Relaxed structures: SrCa3O4

Films of SrCa3O4 with (010) faces were cut to different thicknesses. Each has the bulk's composition, and bare surfaces. Indices refer to the conventional cell of the ordered crystal (C2/m). On the cubic axes of the simpler crystal in which Ca and Sr aren't told apart, (010) is of the type {110}. The in-plane lattice was held at the bulk's, and all atoms relaxed.

The (010) surface of SrCa3O4 (C2/m), 3.4 Å film, relaxed in PBEsol (Quantum ESPRESSO):
16
Lattice="5.9664 -0.0003 0 -1.9921 11.2232 0 0 0 14.7198" pbc="T T F"
Sr 0 0 6.152
O 2.063 1.53 6.502
O 1.911 9.693 6.502
Ca 3.984 2.947 6.736
Ca -0.009 8.276 6.736
O -0.005 4.283 7.011
Ca 1.987 5.611 7.027
O 3.979 6.94 7.011
Ca 2.983 0 7.692
O 4.975 1.329 7.709
O -1.001 9.894 7.709
Ca 0.987 2.665 7.984
Ca 2.988 8.558 7.984
O 2.907 4.081 8.218
O 1.067 7.141 8.218
Sr -0.996 5.612 8.568

The (010) surface of SrCa3O4 (C2/m), 5.2 Å film, relaxed in PBEsol (Quantum ESPRESSO):
24
Lattice="5.9664 -0.0003 0 -1.9921 11.2232 0 0 0 16.4396" pbc="T T F"
Sr 0 0 6.473
Ca 3.941 2.795 6.648
O 0.083 4.16 6.597
Ca 1.987 5.611 6.621
O 3.891 7.062 6.597
Ca 0.033 8.428 6.648
O 2.123 1.458 6.651
O 1.852 9.765 6.651
Ca 2.983 0 8.22
O 4.979 1.416 8.22
Ca 1.014 2.803 8.22
O 2.946 4.196 8.22
Sr -0.996 5.612 8.22
O 1.029 7.027 8.22
Ca 2.96 8.42 8.22
O -1.004 9.807 8.22
O 2.123 1.458 9.789
Ca 3.941 2.795 9.791
O 0.083 4.16 9.842
Ca 1.987 5.611 9.819
O 3.891 7.062 9.842
Ca 0.033 8.428 9.791
O 1.852 9.765 9.789
Sr 0 0 9.966

The (010) surface of SrCa3O4 (C2/m), 6.9 Å film, relaxed in PBEsol (Quantum ESPRESSO):
32
Lattice="5.9664 -0.0003 0 -1.9921 11.2232 0 0 0 18.1593" pbc="T T F"
Sr 0 0 6.42
O 2.074 1.443 6.703
Ca 3.951 2.822 6.669
O 0.046 4.168 6.655
Ca 1.987 5.611 6.654
O 3.928 7.055 6.655
Ca 0.024 8.401 6.669
O 1.9 9.78 6.703
O 4.964 1.43 8.039
O -0.99 9.793 8.039
Ca 2.983 0 8.118
Ca 1.007 2.802 8.105
O 2.924 4.197 8.1
O 1.051 7.026 8.1
Ca 2.967 8.421 8.105
Sr -0.996 5.612 8.203
Sr 0 0 9.956
Ca 1.987 5.611 10.041
O 2.047 1.415 10.059
Ca 3.963 2.809 10.055
O 0.006 4.182 10.12
O 3.968 7.041 10.12
Ca 0.011 8.414 10.055
O 1.928 9.808 10.059
Ca 2.983 0 11.505
O 4.924 1.443 11.504
Ca 1.02 2.789 11.49
O 2.896 4.169 11.456
O 1.078 7.054 11.456
Ca 2.955 8.434 11.49
O -0.95 9.78 11.504
Sr -0.996 5.612 11.74

The (010) surface of SrCa3O4 (C2/m), 8.6 Å film, relaxed in PBEsol (Quantum ESPRESSO):
40
Lattice="5.9664 -0.0003 0 -1.9921 11.2232 0 0 0 19.8791" pbc="T T F"
Sr 0 0 6.448
O 0.085 4.172 6.617
O 3.889 7.051 6.617
O 2.088 1.443 6.69
Ca 3.928 2.8 6.672
Ca 1.987 5.611 6.652
Ca 0.046 8.423 6.672
O 1.886 9.779 6.69
O 4.953 1.436 8.118
O -0.979 9.787 8.118
Ca 2.983 0 8.174
Ca 1.003 2.803 8.163
O 2.938 4.195 8.181
Sr -0.996 5.612 8.163
O 1.036 7.028 8.181
Ca 2.971 8.42 8.163
Sr 0 0 9.94
O 2.071 1.421 9.94
Ca 3.951 2.783 9.94
O 0.052 4.121 9.94
Ca 1.987 5.611 9.94
O 3.922 7.102 9.94
Ca 0.023 8.44 9.94
O 1.904 9.802 9.94
Ca 2.983 0 11.705
Ca 1.003 2.803 11.716
O 2.938 4.195 11.699
Sr -0.996 5.612 11.716
O 1.036 7.028 11.699
Ca 2.971 8.42 11.716
O 4.953 1.436 11.761
O -0.979 9.787 11.761
O 2.088 1.443 13.189
Ca 3.928 2.8 13.207
Ca 1.987 5.611 13.227
Ca 0.046 8.423 13.207
O 1.886 9.779 13.189
O 0.085 4.172 13.262
O 3.889 7.051 13.262
Sr 0 0 13.431
